Relaxed structures: NaCd2AlSe3S

In NaCd2AlSe3S, a fraction x of the Cd atoms was replaced by Zn. Every composition used one cell of 8 atoms with 2 of these sites, and the atoms and the lattice relaxed.

NaCd2AlSe3S (Cm), relaxed in LDA (VASP):
{"group": "Cm", "cell": {"a": 8.764, "b": 8.653, "c": 6.851, "beta": 128.59}, "sites": [["Al", "2a", 0.4944, 0, 0.0029], ["Cd", "4b", 0.4948, 0.2462, 0.4928], ["Na", "2a", 0.0263, 0, 0.0224], ["S", "2a", 0.4048, 0, 0.2458], ["Se", "2a", 0.3379, 0.5, 0.229], ["Se", "4b", 0.3735, 0.2279, 0.7571]]}

NaCd2AlSe3S (Cm), relaxed in r2SCAN0 (our DFT code):
{"group": "Cm", "cell": {"a": 8.863, "b": 8.793, "c": 6.936, "beta": 128.69}, "sites": [["Al", "2a", 0.495, 0, 0.0041], ["Cd", "4b", 0.4962, 0.2453, 0.4931], ["Na", "2a", 0.021, 0, 0.0177], ["S", "2a", 0.4049, 0, 0.243], ["Se", "2a", 0.3362, 0.5, 0.2336], ["Se", "4b", 0.3752, 0.2237, 0.7577]]}

NaCd2AlSe3S (Cm), relaxed in HSE06 (our DFT code):
{"group": "Cm", "cell": {"a": 8.877, "b": 8.813, "c": 6.995, "beta": 128.34}, "sites": [["Al", "2a", 0.495, 0, 0.0044], ["Cd", "4b", 0.4961, 0.2453, 0.4931], ["Na", "2a", 0.021, 0, 0.0165], ["S", "2a", 0.4053, 0, 0.2435], ["Se", "2a", 0.3363, 0.5, 0.2337], ["Se", "4b", 0.3751, 0.2234, 0.7579]]}

NaZnCdAlSe3S (P1), relaxed in PBEsol (our DFT code):
8
Lattice="-3.0456 2.9588 5.3414 2.9831 -3.059 5.3629 3.0935 3.107 -5.3984" pbc="T T T"
Se 1.642 4.386 -1.42
Se 1.781 1.596 1.272
Zn 3.07 -0.025 2.606
Cd -0.005 3.04 2.623
Se 1.463 -1.288 3.98
Al 0.006 -0.004 5.366
Na 2.92 2.929 5.434
S 1.216 1.342 6.715

NaZnCdAlSe3S (P1), relaxed in LDA (VASP):
8
Lattice="-3.007 2.9211 5.3096 2.9448 -3.0196 5.3304 3.0568 3.0695 -5.366" pbc="T T T"
Se 1.611 4.344 -1.407
Se 1.751 1.564 1.257
Zn 3.033 -0.022 2.592
Cd 0 3.001 2.607
Se 1.457 -1.278 3.959
Al 0.005 -0.003 5.332
Na 2.881 2.894 5.403
S 1.208 1.335 6.673

NaZnCdAlSe3S (P1), relaxed in r2SCAN0 (our DFT code):
8
Lattice="-3.0542 2.9776 5.344 3.0024 -3.0674 5.3657 3.0923 3.1056 -5.395" pbc="T T T"
Se 1.648 4.375 -1.404
Se 1.792 1.614 1.282
Zn 3.075 -0.034 2.614
Cd -0.018 3.05 2.628
Se 1.454 -1.288 3.995
Al 0.012 0.001 5.374
Na 2.95 2.949 5.425
S 1.223 1.352 6.699

NaZnCdAlSe3S (P1), relaxed in HSE06 (our DFT code):
8
Lattice="-3.0677 2.9901 5.4036 3.0139 -3.0806 5.4247 3.1014 3.1143 -5.4554" pbc="T T T"
Se 1.655 4.39 -1.417
Se 1.795 1.62 1.297
Zn 3.087 -0.037 2.642
Cd -0.021 3.062 2.657
Se 1.456 -1.293 4.042
Al 0.012 0.002 5.435
Na 2.953 2.954 5.476
S 1.227 1.353 6.774

NaZn2AlSe3S (Cm), relaxed in PBEsol (our DFT code):
{"group": "Cm", "cell": {"a": 8.4, "b": 8.241, "c": 6.748, "beta": 127.1}, "sites": [["Al", "2a", 0.4945, 0, 0.0023], ["Na", "2a", 0.0295, 0, 0.0238], ["S", "2a", 0.4172, 0, 0.2707], ["Se", "2a", 0.3509, 0.5, 0.2531], ["Se", "4b", 0.3601, 0.2297, 0.7323], ["Zn", "4b", 0.4938, 0.2446, 0.4928]]}

NaZn2AlSe3S (Cm), relaxed in LDA (VASP):
{"group": "Cm", "cell": {"a": 8.291, "b": 8.131, "c": 6.695, "beta": 126.83}, "sites": [["Al", "2a", 0.4945, 0, 0.0022], ["Na", "2a", 0.0302, 0, 0.0234], ["S", "2a", 0.4165, 0, 0.2712], ["Se", "2a", 0.3524, 0.5, 0.2522], ["Se", "4b", 0.3598, 0.2315, 0.7326], ["Zn", "4b", 0.4935, 0.2449, 0.4929]]}

NaZn2AlSe3S (Cm), relaxed in HSE06 (our DFT code):
{"group": "Cm", "cell": {"a": 8.46, "b": 8.338, "c": 6.802, "beta": 127.26}, "sites": [["Al", "2a", 0.4949, 0, 0.0035], ["Na", "2a", 0.0249, 0, 0.0201], ["S", "2a", 0.4146, 0, 0.2658], ["Se", "2a", 0.3493, 0.5, 0.2535], ["Se", "4b", 0.363, 0.2273, 0.7353], ["Zn", "4b", 0.4952, 0.2441, 0.4932]]}
